Computed properties of Zn2Ge2AsP2Sb (P1)

Zn2Ge2AsP2Sb was derived from Zn2Sn2As3Sb (C2) by replacing 66.7% of the As by P in an ordered pattern, then replacing Sn by Ge.

VASP relaxed the cell in r2SCAN, with PBE PAW potentials (P, Zn, Ge_d, As, Sb), a 500 eV cutoff, Gaussian smearing of 0.1 eV. That geometry also served for the hybrid HSE06 (VASP). A copy was also relaxed with PBEsol (VASP).

Computing times, on virtual CPUs of a shared Intel Xeon server
Method | k-points | One run
r2SCAN (VASP) | 7×7×6 | not given
r2SCAN (GPAW) | 7×7×6 | 16 min on 8 CPUs
PBEsol (VASP) | 7×7×6 | not given
TASK (GPAW) | 7×7×6 | 21 min on 8 CPUs
HSE06 (VASP) | 6×6×6 | not given
One run is the wall time to compute the 8-atom cell from scratch, at fixed geometry with those k-points, plus any analysis of its bands, orbitals and charges, which differs between methods. HSE06 (VASP) takes its exact exchange from every second k-point along each axis.

Spin-orbit coupling is left out of the properties listed below, though the crystal holds Sb. The formation energy's elemental references include orthorhombic P.

The crystal is triclinic, P1 (No. 1), with a = 5.669 Å, b = 5.686 Å, c = 6.836 Å, α = 114.0°, β = 114.3°, γ = 90.0°. Its sites are Zn (0.868, 0.150, 0.739), (0.149, 0.866, 0.262); P (0.238, 0.498, 0.000), (0.484, 0.255, 0.500); As (0.984, 0.747, 0.500); Ge (0.347, 0.599, 0.743), (0.592, 0.387, 0.256); Sb (0.743, 0.998, 0.000). Zn has 1 As at 2.47 to 2.49, 2 P at 2.35 to 2.38 and 1 Sb at 2.60 Å; Ge has 1 As at 2.46 to 2.47, 2 P at 2.35 to 2.37 and 1 Sb at 2.60 Å.

At 0 K, the machine-learned potential PET-MAD-S 1.6 finds no imaginary vibration in a supercell of 64 atoms.

Method | Band gap (eV) | Formation energy (eV/atom) | Volume per atom (Å³) | Harmonic-mean hole mass (m_e)
r2SCAN | 0.80 | −0.184 | 22.48 | 0.14
HSE06 | 1.25 | n/a | n/a | n/a
PBEsol | 0.44 | −0.103 | 22.26 | n/a

In r2SCAN the gap is direct.